Relaxed structures: Ta2Mo

Films of Ta2Mo were cut with (001) or (100) faces. Each has the bulk's composition, and bare surfaces. The in-plane lattice was held at the bulk's, and all atoms relaxed.

The (001) surface of Ta2Mo (P4/nmm), 9.8 Å film, relaxed in r2SCAN (VASP):
6
Lattice="3.2262 0 0 0 3.2262 0 0 0 21.1113" pbc="T T F"
Ta 1.613 0 6.56
Ta 0 1.613 8.173
Mo 1.613 0 9.764
Mo 0 1.613 11.347
Ta 1.613 0 12.938
Ta 0 1.613 14.551

The (001) surface of Ta2Mo (P4/nmm), 9.8 Å film, relaxed in PBEsol (VASP):
6
Lattice="3.2053 0 0 0 3.2053 0 0 0 21.1113" pbc="T T F"
Ta 1.603 0 6.588
Ta 0 1.603 8.192
Mo 1.603 0 9.764
Mo 0 1.603 11.348
Ta 1.603 0 12.919
Ta 0 1.603 14.524

The (100) surface of Ta2Mo (P4/nmm), 8.0 Å film, relaxed in r2SCAN (VASP):
15
Lattice="3.2262 0 0 0 9.9156 0 0 0 19.4202" pbc="T T F"
Ta 1.613 0.883 6.61
Mo 1.613 4.169 6.707
Ta 1.613 7.292 6.675
Ta 0 9.081 8.012
Ta 0 2.56 8.081
Mo 0 5.738 8.106
Ta 1.613 0.852 9.71
Mo 1.613 4.196 9.71
Ta 1.613 7.389 9.71
Ta 0 2.56 11.339
Mo 0 5.738 11.314
Ta 0 9.081 11.408
Mo 1.613 4.169 12.713
Ta 1.613 7.292 12.745
Ta 1.613 0.883 12.81

The (100) surface of Ta2Mo (P4/nmm), 8.0 Å film, relaxed in PBEsol (VASP):
15
Lattice="3.2053 0 0 0 9.8142 0 0 0 19.4202" pbc="T T F"
Ta 1.603 0.891 6.619
Mo 1.603 4.136 6.712
Ta 1.603 7.198 6.679
Ta 0 8.988 8.012
Ta 0 2.531 8.092
Mo 0 5.679 8.121
Ta 1.603 0.837 9.71
Mo 1.603 4.144 9.71
Ta 1.603 7.321 9.71
Ta 0 2.531 11.328
Mo 0 5.679 11.299
Ta 0 8.988 11.408
Mo 1.603 4.136 12.709
Ta 1.603 7.198 12.741
Ta 1.603 0.891 12.801
